Relaxed structures: SnPbSSe

The amount of Sb in SnPbSSe was varied, by putting it in place of one Pb atom in cells of 32 and 16 atoms. In each cell the atoms and the lattice relaxed.

SnPbSSe (Pmc21), relaxed in rVV10:
{"group": "Pmc2_1", "cell": {"a": 4.272, "b": 4.392, "c": 11.945}, "sites": [["Pb", "2a", 0, 0.1149, 0.6169], ["S", "2b", 0.5, 0.3128, 0.1498], ["Se", "2a", 0, 0.2123, 0.8646], ["Sn", "2b", 0.5, 0.3569, 0.3687]]}

Sb substituting for Pb in SnPbSSe (Pmc21), 12.5% Sb, relaxed in rVV10:
32
Lattice="0 -8.7528 0.0151 8.5595 -4.3764 0.0075 0 4.3567 11.8931" pbc="T T T"
Pb 4.264 -9.269 1.337
Pb 4.295 -4.893 1.33
Pb 0 -0.425 1.338
Sb 0 -4.734 1.525
S 6.539 -7.473 1.802
S 2.162 -7.357 1.766
S 2.021 -3.096 1.795
S 6.397 -2.981 1.758
Se 0 -5.298 4.233
Se 4.312 -5.293 4.31
Se 0 -0.894 4.344
Se 4.247 -0.916 4.302
Sn 2.177 -7.228 4.38
Sn 6.382 -2.851 4.372
Sn 6.436 -7.17 4.491
Sn 2.124 -2.794 4.484
Pb 0 0.501 7.336
Pb 4.279 0.479 7.348
Pb 0 -3.865 7.372
Pb 4.281 -3.898 7.355
S 2.134 -5.783 7.737
S 6.428 -5.779 7.739
S 2.132 -1.403 7.732
S 6.425 -1.406 7.729
Se 0 -3.485 10.29
Se 4.282 -3.485 10.306
Se 0 0.863 10.345
Se 4.278 0.892 10.298
Sn 2.136 -5.969 10.358
Sn 6.439 -5.938 10.375
Sn 2.121 -1.561 10.367
Sn 6.423 -1.593 10.35

Sb substituting for Pb in SnPbSSe (Pmc21), 25% Sb, relaxed in rVV10:
16
Lattice="-4.2279 4.3917 -0.0344 -4.2279 -4.3917 0.0344 4.2279 -0.0906 11.9697" pbc="T T T"
Pb -4.228 3.786 1.293
Sb -4.228 -0.376 1.418
S -6.185 1.281 1.775
S -2.271 1.281 1.775
Se -4.228 -0.963 4.175
Se 0 -0.866 4.306
Sn -2.053 -2.849 4.512
Sn -2.175 1.542 4.478
Pb -4.228 0.464 7.414
Pb 0 0.469 7.411
S -2.115 -1.462 7.798
S -2.113 2.929 7.763
Se 0 -3.537 10.387
Sn -2.091 -1.616 10.438
Sn 2.091 -1.616 10.438
Se 0 0.807 10.377
